Relaxed structures: Ga3N2P

In Ga3N2P, one Ga atom in 12 (next to 1 N) was replaced by Si or In. All runs used one cell of 24 atoms, in which the atoms and the lattice relaxed.

Ga3N2P (P3m1), relaxed in r2SCAN:
{"group": "P3m1", "cell": {"a": 3.396, "c": 8.449}, "sites": [["Ga", "1a", 0, 0, 0.964], ["Ga", "1b", "1/3", "2/3", 0.6654], ["Ga", "1c", "2/3", "1/3", 0.3649], ["N", "1a", 0, 0, 0.7334], ["N", "1b", "1/3", "2/3", 0.4346], ["P", "1c", "2/3", "1/3", 0.0878]]}

Ga3N2P (P3m1), relaxed in HSE06:
{"group": "P3m1", "cell": {"a": 3.394, "c": 8.463}, "sites": [["Ga", "1a", 0, 0, 0.6653], ["Ga", "1b", "1/3", "2/3", 0.3652], ["Ga", "1c", "2/3", "1/3", 0.9634], ["N", "1a", 0, 0, 0.4348], ["N", "1c", "2/3", "1/3", 0.7332], ["P", "1b", "1/3", "2/3", 0.0881]]}

Si substituting for Ga (next to 1 N) in Ga3N2P (P3m1), 1 in 12, relaxed in r2SCAN:
{"group": "P3m1", "cell": {"a": 6.801, "c": 8.419}, "sites": [["Ga", "1b", "1/3", "2/3", 0.3694], ["Ga", "1c", "2/3", "1/3", 0.6624], ["Ga", "3d", 0.0036, 0.5018, 0.9612], ["Ga", "3d", 0.1685, 0.337, 0.6673], ["Ga", "3d", 0.3314, 0.1657, 0.3666], ["N", "1a", 0, 0, 0.7521], ["N", "1c", "2/3", "1/3", 0.4293], ["N", "3d", 0.1652, 0.3304, 0.4359], ["N", "3d", 0.5001, 0.0001, 0.7314], ["P", "1b", "1/3", "2/3", 0.0904], ["P", "3d", 0.3261, 0.1631, 0.0821], ["Si", "1a", 0, 0, 0.9629]]}

Si substituting for Ga (next to 1 N) in Ga3N2P (P3m1), 1 in 12, relaxed in PBEsol:
{"group": "P3m1", "cell": {"a": 6.782, "c": 8.422}, "sites": [["Ga", "1b", "1/3", "2/3", 0.3699], ["Ga", "1c", "2/3", "1/3", 0.6624], ["Ga", "3d", 0.004, 0.502, 0.9606], ["Ga", "3d", 0.1682, 0.3364, 0.6675], ["Ga", "3d", 0.3314, 0.1657, 0.3665], ["N", "1a", 0, 0, 0.7513], ["N", "1c", "2/3", "1/3", 0.4291], ["N", "3d", 0.1652, 0.3303, 0.4357], ["N", "3d", 0.5001, 0.0002, 0.7308], ["P", "1b", "1/3", "2/3", 0.0919], ["P", "3d", 0.3267, 0.1634, 0.0831], ["Si", "1a", 0, 0, 0.963]]}

Si substituting for Ga (next to 1 N) in Ga3N2P (P3m1), 1 in 12, relaxed in HSE06:
{"group": "P3m1", "cell": {"a": 6.796, "c": 8.436}, "sites": [["Ga", "1b", "1/3", "2/3", 0.37], ["Ga", "1c", "2/3", "1/3", 0.6621], ["Ga", "3d", 0.0037, 0.5018, 0.9602], ["Ga", "3d", 0.1684, 0.3369, 0.6674], ["Ga", "3d", 0.3313, 0.1656, 0.3671], ["N", "1a", 0, 0, 0.7525], ["N", "1c", "2/3", "1/3", 0.4294], ["N", "3d", 0.1652, 0.3304, 0.4362], ["N", "3d", 0.5001, 0.0002, 0.731], ["P", "1b", "1/3", "2/3", 0.0908], ["P", "3d", 0.3258, 0.1629, 0.0823], ["Si", "1a", 0, 0, 0.9626]]}

In substituting for Ga (next to 1 N) in Ga3N2P (P3m1), 1 in 12, relaxed in r2SCAN:
{"group": "P3m1", "cell": {"a": 6.825, "c": 8.571}, "sites": [["Ga", "1b", "1/3", "2/3", 0.3613], ["Ga", "1c", "2/3", "1/3", 0.6679], ["Ga", "3d", 0.0005, 0.5002, 0.9632], ["Ga", "3d", 0.168, 0.3361, 0.6608], ["Ga", "3d", 0.3349, 0.1675, 0.3695], ["In", "1a", 0, 0, 0.9595], ["N", "1a", 0, 0, 0.7121], ["N", "1c", "2/3", "1/3", 0.4407], ["N", "3d", 0, 0.5, 0.7348], ["N", "3d", 0.1683, 0.3367, 0.4329], ["P", "1b", "1/3", "2/3", 0.0852], ["P", "3d", 0.3494, 0.1747, 0.0965]]}

In substituting for Ga (next to 1 N) in Ga3N2P (P3m1), 1 in 12, relaxed in PBEsol:
{"group": "P3m1", "cell": {"a": 6.8, "c": 8.591}, "sites": [["Ga", "1b", "1/3", "2/3", 0.3622], ["Ga", "1c", "2/3", "1/3", 0.6678], ["Ga", "3d", 0.0011, 0.5005, 0.9614], ["Ga", "3d", 0.1679, 0.3359, 0.6609], ["Ga", "3d", 0.3349, 0.1674, 0.3703], ["In", "1a", 0, 0, 0.9597], ["N", "1a", 0, 0, 0.7127], ["N", "1c", "2/3", "1/3", 0.4407], ["N", "3d", 0.0002, 0.5001, 0.7341], ["N", "3d", 0.1682, 0.3364, 0.4329], ["P", "1b", "1/3", "2/3", 0.0863], ["P", "3d", 0.3508, 0.1754, 0.0973]]}

In substituting for Ga (next to 1 N) in Ga3N2P (P3m1), 1 in 12, relaxed in HSE06:
{"group": "P3m1", "cell": {"a": 6.826, "c": 8.565}, "sites": [["Ga", "1b", "1/3", "2/3", 0.3613], ["Ga", "1c", "2/3", "1/3", 0.6677], ["Ga", "3d", 0.0003, 0.5002, 0.9633], ["Ga", "3d", 0.1679, 0.3357, 0.661], ["Ga", "3d", 0.3349, 0.1674, 0.369], ["In", "1a", 0, 0, 0.9607], ["N", "1a", 0, 0, 0.7133], ["N", "1c", "2/3", "1/3", 0.4406], ["N", "3d", 0, 0.5, 0.7346], ["N", "3d", 0.1682, 0.3364, 0.4331], ["P", "1b", "1/3", "2/3", 0.0852], ["P", "3d", 0.349, 0.1745, 0.0962]]}
